Relaxed structures: Sn2Ge3SiN8

One point defect at a time was put into Sn2Ge3SiN8: N vacancy (site 2 of 4); Ge vacancy (site 1 of 2); Si-on-Ge antisite (site 2 of 2). The perfect cell has 28 atoms. Its lattice was held, and the atoms relaxed.

A neutral N vacancy (site 2 of 4) in Sn2Ge3SiN8 (C2), 28-atom cell, spin-polarized, relaxed in PBE (VASP):
27
Lattice="0 -6.9568 0 -5.0007 0 -4.9778 5.0335 0 -5.0102" pbc="T T T"
N 0.948 -1.76 -8.835
N 1.221 -5.446 -8.325
Ge -0.563 -5.186 -7.973
Ge -2.461 -0.781 -7.464
Ge 0.515 -1.737 -6.969
N 1.527 -3.212 -6.454
N -1.288 -1.875 -6.511
N -3.549 -6.691 -6.376
N -0.88 -5.139 -6.117
N -3.864 -3.689 -5.951
N 1.088 -0.228 -5.97
Sn 3.12 -0.019 -5.64
Sn -1.87 -3.489 -5.257
Si 0.005 -6.166 -5.003
Sn 1.974 -3.489 -4.467
Sn -3.101 -0.041 -4.413
N 3.96 -3.685 -4.022
N -1.08 -0.144 -3.964
N 0.812 -5.086 -3.842
N 3.541 -6.683 -3.64
N 1.37 -1.807 -3.47
Ge -0.449 -1.716 -3.099
Ge -2.552 -4.299 -2.629
Ge 0.549 -5.165 -1.97
N -1.292 -5.247 -1.605
N -0.84 -1.71 -1.207
Si 0.013 -2.738 -0.029

A neutral Ge vacancy (site 1 of 2) in Sn2Ge3SiN8 (C2), 28-atom cell, spin-polarized, relaxed in PBE (VASP):
27
Lattice="0 -6.9568 0 -5.0007 0 -4.9778 5.0335 0 -5.0102" pbc="T T T"
N 0.944 -1.748 -8.821
N 1.31 -5.215 -8.523
Ge -0.473 -5.202 -8.013
Ge 0.482 -1.732 -6.966
N -1.319 -1.824 -6.547
N -3.508 -6.678 -6.357
N 1.211 -3.341 -6.426
N -0.843 -5.152 -6.153
N 1.099 -0.166 -6.059
N -3.896 -3.716 -5.935
Sn 3.139 -0.007 -5.621
Sn -1.903 -3.496 -5.456
Si 0.016 -6.183 -4.994
Sn 1.936 -3.496 -4.532
Sn -3.106 -0.007 -4.367
N 3.929 -3.716 -4.053
N -1.066 -0.166 -3.929
N 0.876 -5.152 -3.835
N 3.541 -6.678 -3.631
N -1.179 -3.341 -3.562
N 1.351 -1.824 -3.441
Ge -0.449 -1.732 -3.022
Ge 2.517 -0.753 -2.505
Ge 0.505 -5.202 -1.975
N -1.277 -5.215 -1.465
N -0.911 -1.748 -1.167
Si 0 -2.734 0

A neutral Si-on-Ge antisite (site 2 of 2) in Sn2Ge3SiN8 (C2), 28-atom cell, relaxed in PBE (VASP):
28
Lattice="0 -6.9568 0 -5.0007 0 -4.9778 5.0335 0 -5.0102" pbc="T T T"
Si 0.038 -2.709 -9.954
N 0.859 -1.71 -8.724
N 1.325 -5.29 -8.399
Ge -0.492 -5.199 -8.027
Ge 2.52 -4.186 -7.505
Ge -2.445 -0.747 -7.469
Si 0.535 -1.73 -6.963
N -1.185 -1.835 -6.615
N 1.449 -3.121 -6.399
N -3.527 -6.692 -6.333
N -0.838 -5.195 -6.17
N -3.903 -3.684 -5.959
N 1.054 -0.297 -6.038
Sn -1.867 -3.492 -5.605
Sn 3.078 -0.034 -5.623
Si 0.007 -6.228 -5.014
Sn 1.913 -3.503 -4.426
Sn -3.105 -0.04 -4.343
N 3.93 -3.701 -4.027
N -1.074 -0.231 -3.996
N 0.879 -5.209 -3.845
N 3.561 -6.674 -3.658
N -1.432 -3.19 -3.626
N 1.337 -1.822 -3.401
Ge -0.476 -1.718 -3
Ge 0.515 -5.203 -1.971
N -1.314 -5.293 -1.584
N -0.852 -1.705 -1.147
